Relaxed structures: Co4CuSe8

Films of Co4CuSe8 with (001) faces were cut to different thicknesses. Each has the bulk's composition, and bare surfaces. Indices refer to the conventional cell of the ordered crystal (F-43m). The in-plane lattice was held at the bulk's, and all atoms relaxed.

The (001) surface of Co4CuSe8 (F-43m), 4.9 Å film, relaxed in r2SCAN:
13
Lattice="6.9855 0 0 0 6.9855 0 0 0 15.6794" pbc="T T F"
Se 0 1.42 6.31
Se 0 5.565 6.31
Se 3.493 1.427 6.77
Se 3.493 5.559 6.77
Co 1.683 0 7.151
Co 5.302 0 7.151
Cu 3.493 3.493 7.84
Co 0 1.683 8.528
Co 0 5.302 8.528
Se 1.427 3.493 8.909
Se 5.559 3.493 8.909
Se 1.42 0 9.37
Se 5.565 0 9.37

The (001) surface of Co4CuSe8 (F-43m), 4.9 Å film, relaxed in PBEsol:
13
Lattice="6.9036 0 0 0 6.9036 0 0 0 15.6794" pbc="T T F"
Se 0 1.423 6.3
Se 0 5.481 6.3
Se 3.452 1.404 6.786
Se 3.452 5.499 6.786
Co 1.635 0 7.162
Co 5.268 0 7.162
Cu 3.452 3.452 7.84
Co 0 1.635 8.517
Co 0 5.268 8.517
Se 1.404 3.452 8.893
Se 5.499 3.452 8.893
Se 1.423 0 9.379
Se 5.481 0 9.379

The (001) surface of Co4CuSe8 (F-43m), 9.8 Å film, relaxed in r2SCAN:
26
Lattice="6.9855 0 0 0 6.9855 0 0 0 20.5626" pbc="T T F"
Se 3.493 1.523 6.45
Se 3.493 5.462 6.45
Se 0 1.542 6.669
Se 0 5.444 6.669
Co 1.773 0 6.886
Co 5.213 0 6.886
Cu 3.493 3.493 7.728
Se 1.619 0 9.091
Se 5.366 0 9.091
Co 0 1.685 9.05
Se 1.581 3.493 9.141
Se 5.405 3.493 9.141
Co 0 5.301 9.05
Se 0 1.912 11.422
Se 0 5.073 11.422
Se 3.493 1.873 11.471
Co 1.808 3.493 11.512
Co 5.178 3.493 11.512
Se 3.493 5.112 11.471
Cu 0 0 12.835
Co 3.493 1.72 13.677
Co 3.493 5.265 13.677
Se 1.951 3.493 13.894
Se 5.035 3.493 13.894
Se 1.969 0 14.112
Se 5.016 0 14.112

The (001) surface of Co4CuSe8 (F-43m), 9.8 Å film, relaxed in PBEsol:
26
Lattice="6.9036 0 0 0 6.9036 0 0 0 20.5626" pbc="T T F"
Se 0 1.528 6.678
Se 3.452 1.454 6.667
Se 0 5.375 6.678
Se 3.452 5.449 6.667
Co 1.712 0 7.083
Co 5.191 0 7.083
Cu 3.452 3.452 7.822
Co 0 1.615 9.05
Co 0 5.288 9.05
Se 1.524 3.452 9.148
Se 5.379 3.452 9.148
Se 1.642 0 9.285
Se 5.261 0 9.285
Se 3.452 1.809 11.277
Se 3.452 5.094 11.277
Se 0 1.928 11.414
Se 0 4.976 11.414
Co 1.836 3.452 11.513
Co 5.067 3.452 11.513
Cu 0 0 12.741
Co 3.452 1.739 13.48
Co 3.452 5.164 13.48
Se 1.997 0 13.896
Se 4.906 0 13.896
Se 1.924 3.452 13.884
Se 4.98 3.452 13.884

The (001) surface of Co4CuSe8 (F-43m), 14.6 Å film, relaxed in r2SCAN:
39
Lattice="6.9855 0 0 0 6.9855 0 0 0 25.4459" pbc="T T F"
Se 3.493 1.512 6.457
Se 3.493 5.474 6.457
Se 0 1.539 6.62
Se 0 5.446 6.62
Co 1.767 0 6.868
Co 5.219 0 6.868
Cu 3.493 3.493 7.719
Co 0 1.682 9.004
Co 0 5.304 9.004
Se 1.626 0 9.073
Se 5.359 0 9.073
Se 1.58 3.493 9.102
Se 5.405 3.493 9.102
Se 0 1.904 11.361
Se 0 5.081 11.361
Co 1.784 3.493 11.5
Co 5.201 3.493 11.5
Se 3.493 1.888 11.601
Se 3.493 5.097 11.601
Cu 0 0 12.723
Se 1.888 3.493 13.845
Se 5.097 3.493 13.845
Co 3.493 1.784 13.946
Co 3.493 5.201 13.946
Se 1.904 0 14.085
Se 5.081 0 14.085
Se 3.493 1.58 16.344
Se 3.493 5.405 16.344
Co 1.682 0 16.442
Co 5.304 0 16.442
Se 0 1.626 16.373
Se 0 5.359 16.373
Cu 3.493 3.493 17.727
Co 0 1.767 18.578
Co 0 5.219 18.578
Se 1.539 0 18.826
Se 5.446 0 18.826
Se 1.512 3.493 18.989
Se 5.474 3.493 18.989

The (001) surface of Co4CuSe8 (F-43m), 14.6 Å film, relaxed in PBEsol:
39
Lattice="6.9036 0 0 0 6.9036 0 0 0 25.4459" pbc="T T F"
Se 3.452 1.443 6.731
Se 0 1.514 6.661
Se 0 5.39 6.661
Se 3.452 5.46 6.731
Co 1.702 0 7.13
Co 5.202 0 7.13
Cu 3.452 3.452 7.851
Co 0 1.588 9.028
Co 0 5.316 9.028
Se 1.518 3.452 9.146
Se 5.385 3.452 9.146
Se 1.664 0 9.33
Se 5.239 0 9.33
Se 0 1.896 11.378
Se 0 5.008 11.378
Co 1.756 3.452 11.507
Co 5.148 3.452 11.507
Se 3.452 1.864 11.607
Se 3.452 5.04 11.607
Cu 0 0 12.723
Se 1.864 3.452 13.839
Se 5.04 3.452 13.839
Co 3.452 1.756 13.939
Co 3.452 5.148 13.939
Se 1.896 0 14.068
Se 5.008 0 14.068
Se 0 1.664 16.116
Se 0 5.239 16.116
Se 3.452 1.518 16.3
Se 3.452 5.385 16.3
Co 1.588 0 16.417
Co 5.316 0 16.417
Cu 3.452 3.452 17.595
Co 0 1.702 18.316
Co 0 5.202 18.316
Se 1.443 3.452 18.715
Se 5.46 3.452 18.715
Se 1.514 0 18.785
Se 5.39 0 18.785
